Relaxed structures: HfZr2Ni4Ge4

In HfZr2Ni4Ge4, every Ni atom was replaced by Ru or Pt. Each began in the structure of HfZr2Ni4Ge4, and the atoms and the lattice relaxed within its symmetry.

HfZr2Ni4Ge4 (Immm), relaxed in r2SCAN+rVV10:
{"group": "Immm", "cell": {"a": 3.902, "b": 6.454, "c": 12.884}, "sites": [["Ge", "4h", 0, 0.2015, 0.5], ["Ge", "4i", 0, 0, 0.2127], ["Hf", "2a", 0, 0, 0], ["Ni", "8l", 0, 0.3009, 0.3232], ["Zr", "4j", 0, 0.5, 0.1282]]}

HfZr2Ni4Ge4 (Immm), relaxed in HISS:
{"group": "Immm", "cell": {"a": 3.89, "b": 6.427, "c": 12.896}, "sites": [["Ge", "4h", 0, 0.1991, 0.5], ["Ge", "4i", 0, 0, 0.2131], ["Hf", "2a", 0, 0, 0], ["Ni", "8l", 0, 0.3004, 0.3241], ["Zr", "4j", 0, 0.5, 0.1295]]}

HfZr2Ru4Ge4 (Immm), relaxed in PBEsol:
{"group": "Immm", "cell": {"a": 3.896, "b": 6.92, "c": 13.192}, "sites": [["Ge", "4h", 0, 0.1958, 0.5], ["Ge", "4i", 0, 0, 0.218], ["Hf", "2a", 0, 0, 0], ["Ru", "8l", 0, 0.3009, 0.3259], ["Zr", "4j", 0, 0.5, 0.125]]}

HfZr2Ru4Ge4 (Immm), relaxed in r2SCAN+rVV10:
{"group": "Immm", "cell": {"a": 3.908, "b": 6.938, "c": 13.23}, "sites": [["Ge", "4h", 0, 0.1962, 0.5], ["Ge", "4i", 0, 0, 0.2179], ["Hf", "2a", 0, 0, 0], ["Ru", "8l", 0, 0.3008, 0.3263], ["Zr", "4j", 0, 0.5, 0.1256]]}

HfZr2Ru4Ge4 (Immm), relaxed in HSE06:
{"group": "Immm", "cell": {"a": 3.912, "b": 6.914, "c": 13.241}, "sites": [["Ge", "4h", 0, 0.1948, 0.5], ["Ge", "4i", 0, 0, 0.2182], ["Hf", "2a", 0, 0, 0], ["Ru", "8l", 0, 0.3002, 0.3266], ["Zr", "4j", 0, 0.5, 0.1271]]}

HfZr2Ru4Ge4 (Immm), relaxed in HISS:
{"group": "Immm", "cell": {"a": 3.9, "b": 6.885, "c": 13.197}, "sites": [["Ge", "4h", 0, 0.1942, 0.5], ["Ge", "4i", 0, 0, 0.2186], ["Hf", "2a", 0, 0, 0], ["Ru", "8l", 0, 0.2999, 0.3268], ["Zr", "4j", 0, 0.5, 0.128]]}

HfZr2Pt4Ge4 (Immm), relaxed in PBEsol:
{"group": "Immm", "cell": {"a": 4.069, "b": 6.856, "c": 13.308}, "sites": [["Ge", "4h", 0, 0.1931, 0.5], ["Ge", "4i", 0, 0, 0.2109], ["Hf", "2a", 0, 0, 0], ["Pt", "8l", 0, 0.2932, 0.3253], ["Zr", "4j", 0, 0.5, 0.1215]]}

HfZr2Pt4Ge4 (Immm), relaxed in r2SCAN+rVV10:
{"group": "Immm", "cell": {"a": 4.078, "b": 6.871, "c": 13.335}, "sites": [["Ge", "4h", 0, 0.1936, 0.5], ["Ge", "4i", 0, 0, 0.2103], ["Hf", "2a", 0, 0, 0], ["Pt", "8l", 0, 0.2925, 0.3252], ["Zr", "4j", 0, 0.5, 0.122]]}

HfZr2Pt4Ge4 (Immm), relaxed in HSE06:
{"group": "Immm", "cell": {"a": 4.083, "b": 6.883, "c": 13.339}, "sites": [["Ge", "4h", 0, 0.1917, 0.5], ["Ge", "4i", 0, 0, 0.2108], ["Hf", "2a", 0, 0, 0], ["Pt", "8l", 0, 0.2928, 0.3252], ["Zr", "4j", 0, 0.5, 0.1225]]}

HfZr2Pt4Ge4 (Immm), relaxed in HISS:
{"group": "Immm", "cell": {"a": 4.067, "b": 6.863, "c": 13.289}, "sites": [["Ge", "4h", 0, 0.1907, 0.5], ["Ge", "4i", 0, 0, 0.2112], ["Hf", "2a", 0, 0, 0], ["Pt", "8l", 0, 0.293, 0.3254], ["Zr", "4j", 0, 0.5, 0.1228]]}

HfZr2Pt4Ge4 (Immm), held on the lattice of HfZr2Ni4Ge4, relaxed in r2SCAN:
{"group": "Immm", "cell": {"a": 3.913, "b": 6.477, "c": 12.92}, "sites": [["Ge", "4h", 0, 0.1932, 0.5], ["Ge", "4i", 0, 0, 0.2093], ["Hf", "2a", 0, 0, 0], ["Pt", "8l", 0, 0.2924, 0.3263], ["Zr", "4j", 0, 0.5, 0.1198]]}

HfZr2Pt4Ge4 (Immm), held on the lattice of HfZr2Ni4Ge4, relaxed in PBEsol:
{"group": "Immm", "cell": {"a": 3.892, "b": 6.443, "c": 12.843}, "sites": [["Ge", "4h", 0, 0.1929, 0.5], ["Ge", "4i", 0, 0, 0.2095], ["Hf", "2a", 0, 0, 0], ["Pt", "8l", 0, 0.2927, 0.3262], ["Zr", "4j", 0, 0.5, 0.1193]]}

HfZr2Pt4Ge4 (Immm), held on the lattice of HfZr2Ni4Ge4, relaxed in r2SCAN+rVV10:
{"group": "Immm", "cell": {"a": 3.902, "b": 6.455, "c": 12.884}, "sites": [["Ge", "4h", 0, 0.1932, 0.5], ["Ge", "4i", 0, 0, 0.2092], ["Hf", "2a", 0, 0, 0], ["Pt", "8l", 0, 0.2924, 0.3263], ["Zr", "4j", 0, 0.5, 0.1198]]}

HfZr2Pt4Ge4 (Immm), held on the lattice of HfZr2Ni4Ge4, relaxed in HSE06:
{"group": "Immm", "cell": {"a": 3.905, "b": 6.462, "c": 12.933}, "sites": [["Ge", "4h", 0, 0.1925, 0.5], ["Ge", "4i", 0, 0, 0.2097], ["Hf", "2a", 0, 0, 0], ["Pt", "8l", 0, 0.2924, 0.3263], ["Zr", "4j", 0, 0.5, 0.1203]]}

HfZr2Pt4Ge4 (Immm), held on the lattice of HfZr2Ni4Ge4, relaxed in HISS:
{"group": "Immm", "cell": {"a": 3.892, "b": 6.425, "c": 12.896}, "sites": [["Ge", "4h", 0, 0.192, 0.5], ["Ge", "4i", 0, 0, 0.2098], ["Hf", "2a", 0, 0, 0], ["Pt", "8l", 0, 0.2924, 0.3265], ["Zr", "4j", 0, 0.5, 0.1206]]}
